Relaxed structures: Ta3GeN

One point defect at a time was put into Ta3GeN: Ge-on-N antisite; Ta vacancy (17-fold site). The perfect cell has 30 atoms. Its lattice was held, and the atoms relaxed.

Ta3GeN (Cmcm), relaxed in r2SCAN:
{"group": "Cmcm", "cell": {"a": 3.335, "b": 10.467, "c": 8.172}, "sites": [["Ge", "4c", 0, 0.2542, 0.75], ["N", "4a", 0, 0, 0], ["Ta", "4c", 0, 0.0516, 0.25], ["Ta", "8f", 0, 0.3649, 0.0496]]}

A neutral Ge-on-N antisite in Ta3GeN (Cmcm), 30-atom cell, relaxed in r2SCAN:
{"group": "C2/m", "cell": {"a": 10.467, "b": 10.005, "c": 8.172, "beta": 90.0}, "sites": [["Ge", "2a", 0, 0, 0], ["Ge", "4i", 0.2496, 0, 0.7517], ["Ge", "8j", 0.2442, 0.1638, 0.2544], ["N", "2c", 0, 0, 0.5], ["N", "4g", 0, 0.3353, 0], ["N", "4h", 0, 0.3354, 0.5], ["Ta", "4i", 0.0637, 0, 0.2743], ["Ta", "4i", 0.1341, 0.5, 0.9521], ["Ta", "4i", 0.136, 0.5, 0.5442], ["Ta", "8j", 0.0544, 0.336, 0.2506], ["Ta", "8j", 0.1361, 0.1727, 0.5538], ["Ta", "8j", 0.1425, 0.1824, 0.943]]}

A neutral Ge-on-N antisite in Ta3GeN (Cmcm), 30-atom cell, relaxed in PBEsol:
{"group": "C2/m", "cell": {"a": 10.442, "b": 9.947, "c": 8.14, "beta": 90.0}, "sites": [["Ge", "2a", 0, 0, 0], ["Ge", "4i", 0.2483, 0, 0.7525], ["Ge", "8j", 0.2441, 0.1642, 0.2551], ["N", "2c", 0, 0, 0.5], ["N", "4g", 0, 0.3371, 0], ["N", "4h", 0, 0.3361, 0.5], ["Ta", "4i", 0.0637, 0, 0.2739], ["Ta", "4i", 0.1342, 0.5, 0.9521], ["Ta", "4i", 0.1352, 0.5, 0.5438], ["Ta", "8j", 0.0544, 0.3364, 0.2505], ["Ta", "8j", 0.1341, 0.1725, 0.5533], ["Ta", "8j", 0.1411, 0.1841, 0.9433]]}

A neutral Ta vacancy (17-fold site) in Ta3GeN (Cmcm), 30-atom cell, relaxed in r2SCAN:
{"group": "Amm2", "cell": {"a": 8.172, "b": 10.005, "c": 10.467}, "sites": [["Ge", "2a", 0, 0, 0.08], ["Ge", "2b", 0.5, 0, 0.5962], ["Ge", "4d", 0, 0.1547, 0.5667], ["Ge", "4e", 0.5, 0.1724, 0.0875], ["N", "4c", 0.2486, 0, 0.3308], ["N", "8f", 0.2485, 0.1684, 0.835], ["Ta", "2b", 0.5, 0, 0.2719], ["Ta", "4c", 0.1995, 0, 0.7004], ["Ta", "4c", 0.3022, 0, 0.9723], ["Ta", "4d", 0, 0.1674, 0.8879], ["Ta", "4e", 0.5, 0.1689, 0.7889], ["Ta", "8f", 0.1955, 0.1644, 0.2002], ["Ta", "8f", 0.3026, 0.1598, 0.4645]]}

A neutral Ta vacancy (17-fold site) in Ta3GeN (Cmcm), 30-atom cell, relaxed in PBEsol:
{"group": "Amm2", "cell": {"a": 8.14, "b": 9.947, "c": 10.442}, "sites": [["Ge", "2a", 0, 0, 0.0804], ["Ge", "2b", 0.5, 0, 0.5955], ["Ge", "4d", 0, 0.1534, 0.5667], ["Ge", "4e", 0.5, 0.1727, 0.0872], ["N", "4c", 0.2466, 0, 0.3304], ["N", "8f", 0.2485, 0.1685, 0.8353], ["Ta", "2b", 0.5, 0, 0.2725], ["Ta", "4c", 0.2002, 0, 0.7025], ["Ta", "4c", 0.302, 0, 0.9709], ["Ta", "4d", 0, 0.1673, 0.8881], ["Ta", "4e", 0.5, 0.1686, 0.7893], ["Ta", "8f", 0.1955, 0.1651, 0.201], ["Ta", "8f", 0.302, 0.16, 0.463]]}
